TaCd2 (Cmmm)

TaCd2 was built from TaZn2 (Cmmm; itself made from TiAl2 by substitution) by replacing Zn by Cd.

PBEsol: plane-wave DFT (GPAW), gave the structure

Computing times, on virtual CPUs of a shared server
Method | k-points | One run
PBEsol (GPAW) | 10×10×9 | 2.1 min on 8 CPUs
One run is the wall time to compute the 6-atom cell from scratch, at fixed geometry with those k-points, plus any analysis of its bands, orbitals and charges, which differs between methods.

The density of states is a broadened average over interpolated bands, and can be 20% or more from the value at the Fermi level itself.

The crystal is orthorhombic (Cmmm). Its primitive cell in POSCAR format:
TaCd2
1.0
0 1.9292 -6.5554
0 1.9292 6.5554
4.4578 0 0
Cd Ta
4 2
Direct
0.5 0.5 0
0 0 0.5
0.6697 0.3303 0.5
0.3303 0.6697 0.5
0.8266 0.1734 0
0.1734 0.8266 0

Property | PBEsol
Formation energy (eV/atom) | 0.204
Volume per atom (Å³) | 18.79
Density of states at E_F (states/eV per atom) | 0.40

It has no band gap in PBEsol, and the states at the Fermi level are mainly Ta d. The machine-learned potential MACE-MPA-0 has no result, as it relaxes the crystal to another structure.

In PBEsol it is unstable against its elements.